Computed properties of HgSb4 (P21/c)

This crystal was derived from CdSb4 (P21/c; itself made from CdP4 by substitution) by replacing Cd by Hg.

The geometry is from PBE (VASP, 450 eV cutoff) under symmetry constraints. Single-point runs followed with the hybrid HSE06 (VASP).

Computing times, on virtual CPUs of a shared server
Method | k-points | One run
PBE (VASP) | 5×5×4 | 4.1 min on 1 CPU
SCAN (VASP) | 5×5×4 | 7.2 min on 4 CPUs
HSE06 (VASP) | 3×3×2 | 4.5 min on 4 CPUs
One run is the wall time to compute the 10-atom cell from scratch, at fixed geometry with those k-points, plus any analysis of its bands, orbitals and charges, which differs between methods.

The cell's proportions changed by 25% as it relaxed. The HSE06 k-mesh misses a band edge, which was reached by a step of 0.51 eV along the PBE bands. Spin-orbit coupling is left out of the properties listed below, though the crystal holds Hg.

The crystal is monoclinic (P21/c). Its primitive cell in fractional coordinates:
a, b, c = 6.552, 5.516, 9.663 Å; α, β, γ = 90°, 80.96°, 90°
Hg 0 0.5 0.5
Hg 0 0 0
Sb 0.604 0.3374 0.8935
Sb 0.396 0.8374 0.6065
Sb 0.769 0.7498 0.7244
Sb 0.231 0.2498 0.7756
Sb 0.231 0.2502 0.2756
Sb 0.769 0.7502 0.2244
Sb 0.604 0.1626 0.3935
Sb 0.396 0.6626 0.1065

Property | Method and value
Band gap (eV) | PBE gives 0.23, HSE06 gives 0.63
Formation energy (eV/atom) | PBE gives 0.063
Volume per atom (Å³) | PBE gives 34.49
Bulk modulus (GPa) | PBE gives 19
Shear modulus (GPa) | PBE gives 9
Debye temperature from elasticity (K) | PBE gives 117
Highest TO phonon at Γ (cm⁻¹) | PBE gives 163

The machine-learned potential SevenNet-l3i5 has no result, as it relaxes the parent to another structure.

At 0 K, PBE finds no imaginary vibration at the zone centre. In PBE it is unstable against its elements.